Relaxed structures from a DFT study of Li on Si's site in Si (Fd-3m)

They can include metastable forms, forms that only their symmetry keeps from distorting, and reference structures, such as a clean host or a free molecule. Many lattices were held, and may come from another functional.

A supercell with the defect (1 Li and 63 Si atoms, charge -1, net moment 2 μB), relaxed in r2SCAN:
64
Lattice="0 0 10.8796 0 -10.8796 0 10.8796 0 0" pbc="T T T"
Li 0.678 -10.199 0.69
Si 6.118 -10.199 0.69
Si 3.399 -7.478 0.677
Si 8.836 -7.478 0.702
Si 0.678 -4.759 0.69
Si 6.118 -4.759 0.69
Si 3.4 -2.041 0.702
Si 8.836 -2.041 0.677
Si 4.751 -8.841 2.047
Si 2.036 -6.127 2.047
Si 7.472 -6.113 2.044
Si 4.764 -3.405 2.044
Si 10.2 -3.392 2.047
Si 7.485 -0.677 2.047
Si 10.153 -8.794 2.095
Si 2.083 -0.724 2.095
Si 3.4 -10.212 3.411
Si 8.836 -10.187 3.411
Si 0.666 -7.478 3.411
Si 6.119 -7.484 3.405
Si 3.394 -4.758 3.405
Si 8.842 -4.761 3.405
Si 0.691 -2.041 3.411
Si 6.117 -2.035 3.405
Si 2.036 -8.841 4.763
Si 7.472 -8.845 4.775
Si 4.756 -6.122 4.767
Si 10.203 -6.113 4.775
Si 2.033 -3.405 4.775
Si 7.481 -3.397 4.767
Si 4.764 -0.674 4.775
Si 10.2 -0.678 4.763
Si 0.678 -10.199 6.129
Si 6.118 -10.199 6.13
Si 3.394 -7.483 6.131
Si 8.842 -7.484 6.128
Si 0.678 -4.759 6.13
Si 6.118 -4.759 6.129
Si 3.394 -2.035 6.128
Si 8.842 -2.035 6.131
Si 4.764 -8.845 7.484
Si 10.2 -8.841 7.496
Si 2.033 -6.113 7.484
Si 7.481 -6.122 7.492
Si 4.756 -3.397 7.492
Si 10.203 -3.405 7.484
Si 2.036 -0.678 7.496
Si 7.472 -0.674 7.484
Si 3.4 -10.187 8.848
Si 8.836 -10.212 8.848
Si 0.691 -7.478 8.848
Si 0.666 -2.041 8.848
Si 6.117 -7.484 8.854
Si 3.394 -4.761 8.854
Si 8.842 -4.758 8.854
Si 6.119 -2.035 8.854
Si 2.083 -8.795 10.164
Si 7.485 -8.841 10.211
Si 4.764 -6.113 10.215
Si 10.2 -6.126 10.212
Si 2.036 -3.392 10.212
Si 7.472 -3.406 10.215
Si 4.751 -0.677 10.212
Si 10.153 -0.724 10.164

A supercell with the defect (1 Li and 215 Si atoms, charge -1, net moment 2 μB), relaxed in r2SCAN:
216
Lattice="0 0 16.3194 0 -16.3194 0 16.3194 0 0" pbc="T T T"
Li 0.663 -15.623 0.696
Si 6.118 -15.64 0.679
Si 11.568 -15.637 0.682
Si 3.392 -12.924 0.679
Si 8.841 -12.92 0.681
Si 14.271 -12.911 0.734
Si 0.678 -10.207 0.682
Si 6.124 -10.196 0.681
Si 11.544 -10.184 0.687
Si 3.399 -7.482 0.68
Si 8.838 -7.478 0.682
Si 14.28 -7.481 0.681
Si 0.681 -4.758 0.679
Si 6.135 -4.775 0.678
Si 11.556 -4.764 0.681
Si 3.427 -2.067 0.677
Si 8.842 -2.039 0.68
Si 14.284 -2.032 0.68
Si 4.754 -14.281 2.038
Si 10.204 -14.277 2.043
Si 2.019 -11.577 2.05
Si 7.479 -11.559 2.042
Si 12.899 -11.539 2.035
Si 4.755 -8.843 2.042
Si 10.19 -8.83 2.042
Si 15.637 -8.844 2.042
Si 2.038 -6.12 2.04
Si 7.485 -6.125 2.041
Si 12.919 -6.119 2.042
Si 4.781 -3.421 2.032
Si 10.203 -3.395 2.042
Si 15.641 -3.394 2.039
Si 7.48 -0.678 2.04
Si 15.622 -14.262 2.057
Si 2.12 -0.76 2.071
Si 12.937 -0.659 2.05
Si 3.392 -15.64 3.396
Si 8.841 -15.638 3.399
Si 14.271 -15.585 3.408
Si 0.626 -12.912 3.408
Si 6.116 -12.922 3.398
Si 11.561 -12.915 3.405
Si 3.39 -10.209 3.394
Si 8.837 -10.198 3.401
Si 14.275 -10.201 3.405
Si 0.678 -7.482 3.399
Si 6.117 -7.48 3.399
Si 11.558 -7.477 3.401
Si 3.398 -4.756 3.396
Si 8.84 -4.757 3.399
Si 14.282 -4.756 3.398
Si 0.68 -2.032 3.396
Si 6.116 -2.038 3.396
Si 11.568 -2.03 3.394
Si 2.019 -14.27 4.742
Si 15.629 -0.659 4.742
Si 7.479 -14.278 4.76
Si 12.899 -14.284 4.781
Si 4.753 -11.561 4.758
Si 10.197 -11.558 4.761
Si 15.644 -11.539 4.78
Si 2.037 -8.842 4.761
Si 7.476 -8.839 4.761
Si 12.918 -8.837 4.761
Si 4.756 -6.118 4.758
Si 10.199 -6.116 4.761
Si 15.638 -6.119 4.76
Si 2.032 -3.401 4.761
Si 7.478 -3.397 4.758
Si 12.921 -3.394 4.758
Si 4.761 -0.672 4.761
Si 10.202 -0.677 4.762
Si 0.678 -15.637 6.112
Si 6.124 -15.638 6.123
Si 11.544 -15.632 6.136
Si 3.39 -12.925 6.111
Si 8.837 -12.918 6.122
Si 14.275 -12.915 6.118
Si 0.673 -10.184 6.135
Si 6.115 -10.201 6.118
Si 11.559 -10.199 6.12
Si 3.398 -7.481 6.117
Si 8.839 -7.479 6.119
Si 14.278 -7.477 6.122
Si 0.679 -4.764 6.123
Si 6.118 -4.759 6.116
Si 11.561 -4.756 6.118
Si 3.396 -2.036 6.114
Si 8.841 -2.038 6.117
Si 14.285 -2.03 6.111
Si 4.755 -14.277 7.476
Si 10.19 -14.278 7.489
Si 15.637 -14.277 7.476
Si 2.037 -11.558 7.477
Si 7.476 -11.559 7.48
Si 12.918 -11.558 7.483
Si 4.757 -8.84 7.479
Si 10.198 -8.839 7.481
Si 15.638 -8.83 7.489
Si 2.04 -6.123 7.481
Si 7.478 -6.118 7.479
Si 12.919 -6.116 7.481
Si 4.758 -3.398 7.475
Si 10.2 -3.397 7.479
Si 15.637 -3.396 7.477
Si 2.036 -0.676 7.476
Si 7.482 -0.68 7.481
Si 12.918 -0.677 7.477
Si 3.399 -15.64 8.838
Si 8.838 -15.637 8.841
Si 14.28 -15.638 8.838
Si 0.678 -12.92 8.838
Si 6.117 -12.921 8.839
Si 11.558 -12.918 8.842
Si 3.398 -10.203 8.838
Si 8.839 -10.2 8.841
Si 14.278 -10.198 8.842
Si 0.678 -7.478 8.841
Si 6.119 -7.481 8.839
Si 11.56 -7.479 8.841
Si 3.401 -4.76 8.836
Si 8.84 -4.759 8.839
Si 14.28 -4.757 8.839
Si 0.68 -2.039 8.838
Si 6.12 -2.041 8.836
Si 11.562 -2.038 8.839
Si 2.038 -14.279 10.199
Si 7.485 -14.278 10.194
Si 12.919 -14.278 10.2
Si 4.756 -11.561 10.202
Si 10.199 -11.558 10.204
Si 15.638 -11.559 10.2
Si 2.04 -8.838 10.197
Si 7.478 -8.84 10.201
Si 12.919 -8.839 10.204
Si 4.759 -6.12 10.2
Si 10.2 -6.118 10.201
Si 15.638 -6.125 10.194
Si 2.04 -3.402 10.196
Si 7.48 -3.399 10.2
Si 12.921 -3.396 10.202
Si 4.762 -0.68 10.196
Si 10.198 -0.68 10.197
Si 15.639 -0.678 10.199
Si 6.135 -15.642 11.544
Si 0.682 -4.775 11.544
Si 0.681 -15.64 11.561
Si 11.556 -15.638 11.556
Si 3.398 -12.923 11.564
Si 8.84 -12.92 11.562
Si 14.282 -12.922 11.563
Si 0.679 -10.196 11.556
Si 6.118 -10.203 11.561
Si 11.561 -10.201 11.564
Si 3.401 -7.484 11.559
Si 8.84 -7.481 11.56
Si 14.28 -7.48 11.562
Si 6.12 -4.76 11.559
Si 11.563 -4.758 11.561
Si 3.401 -2.042 11.555
Si 8.843 -2.041 11.559
Si 14.283 -2.038 11.564
Si 4.781 -14.288 12.898
Si 10.203 -14.277 12.924
Si 15.641 -14.281 12.925
Si 2.032 -11.558 12.919
Si 7.478 -11.561 12.923
Si 12.921 -11.561 12.926
Si 4.758 -8.844 12.921
Si 10.2 -8.84 12.922
Si 15.637 -8.843 12.924
Si 2.04 -6.124 12.917
Si 7.48 -6.12 12.92
Si 12.921 -6.118 12.923
Si 4.76 -3.4 12.919
Si 10.204 -3.398 12.922
Si 15.647 -3.421 12.898
Si 2.044 -0.684 12.915
Si 7.484 -0.68 12.918
Si 12.918 -0.672 12.919
Si 3.427 -15.643 14.253
Si 8.842 -15.64 14.28
Si 14.284 -15.639 14.288
Si 0.68 -12.924 14.288
Si 6.116 -12.923 14.281
Si 11.568 -12.925 14.29
Si 3.396 -10.205 14.283
Si 8.841 -10.202 14.281
Si 14.285 -10.208 14.29
Si 0.68 -7.482 14.28
Si 6.12 -7.483 14.279
Si 11.562 -7.481 14.281
Si 3.401 -4.765 14.278
Si 8.843 -4.76 14.279
Si 14.283 -4.756 14.281
Si 0.683 -2.067 14.253
Si 6.125 -2.042 14.278
Si 11.565 -2.036 14.283
Si 7.48 -14.279 15.641
Si 2.12 -14.248 15.56
Si 4.761 -11.558 15.647
Si 10.202 -11.558 15.643
Si 2.036 -8.843 15.643
Si 7.482 -8.838 15.64
Si 12.918 -8.842 15.643
Si 4.762 -6.124 15.639
Si 10.198 -6.122 15.64
Si 15.639 -6.12 15.641
Si 2.044 -3.405 15.635
Si 7.484 -3.402 15.639
Si 12.918 -3.401 15.648
Si 15.608 -0.76 15.559
Si 4.765 -0.684 15.635
Si 10.203 -0.676 15.643
Si 12.937 -14.269 15.66
Si 15.629 -11.577 15.66

A supercell with the defect (1 Li and 63 Si atoms, charge -1, net moment 2 μB), relaxed in HSE06 with r2SCAN's correction to the forces for the k-mesh:
64
Lattice="0 0 10.8634 0 -10.8634 0 10.8634 0 0" pbc="T T T"
Li 0.668 -10.173 0.691
Si 6.112 -10.186 0.677
Si 3.396 -7.471 0.666
Si 8.823 -7.465 0.692
Si 0.68 -4.755 0.677
Si 6.111 -4.753 0.677
Si 3.4 -2.042 0.687
Si 8.829 -2.038 0.666
Si 4.745 -8.828 2.035
Si 2.033 -6.118 2.036
Si 7.459 -6.102 2.034
Si 4.757 -3.4 2.033
Si 10.186 -3.387 2.035
Si 7.476 -0.675 2.036
Si 10.136 -8.778 2.086
Si 2.079 -0.721 2.074
Si 3.396 -10.197 3.393
Si 8.823 -10.171 3.399
Si 0.666 -7.465 3.399
Si 6.112 -7.474 3.39
Si 3.391 -4.753 3.389
Si 8.831 -4.754 3.39
Si 0.692 -2.038 3.393
Si 6.111 -2.033 3.389
Si 2.033 -8.827 4.746
Si 10.185 -0.675 4.746
Si 7.459 -8.83 4.762
Si 4.748 -6.112 4.752
Si 10.188 -6.101 4.762
Si 2.031 -3.399 4.757
Si 7.47 -3.39 4.751
Si 4.757 -0.673 4.758
Si 0.68 -10.186 6.109
Si 6.111 -10.186 6.111
Si 3.392 -7.475 6.11
Si 8.831 -7.473 6.109
Si 0.681 -4.753 6.111
Si 6.112 -4.754 6.109
Si 3.393 -2.035 6.106
Si 8.833 -2.034 6.11
Si 4.758 -8.83 7.464
Si 10.186 -8.828 7.476
Si 2.031 -6.106 7.465
Si 7.47 -6.112 7.473
Si 4.75 -3.392 7.471
Si 10.188 -3.4 7.464
Si 2.035 -0.677 7.474
Si 7.464 -0.673 7.465
Si 3.4 -10.177 8.821
Si 8.829 -10.197 8.825
Si 0.692 -7.471 8.825
Si 6.111 -7.475 8.83
Si 3.393 -4.757 8.829
Si 8.833 -4.753 8.83
Si 0.671 -2.042 8.822
Si 6.115 -2.035 8.829
Si 2.079 -8.79 10.142
Si 10.148 -0.721 10.143
Si 7.476 -8.827 10.188
Si 4.757 -6.106 10.191
Si 10.185 -6.118 10.188
Si 2.035 -3.389 10.186
Si 7.464 -3.399 10.191
Si 4.747 -0.677 10.186
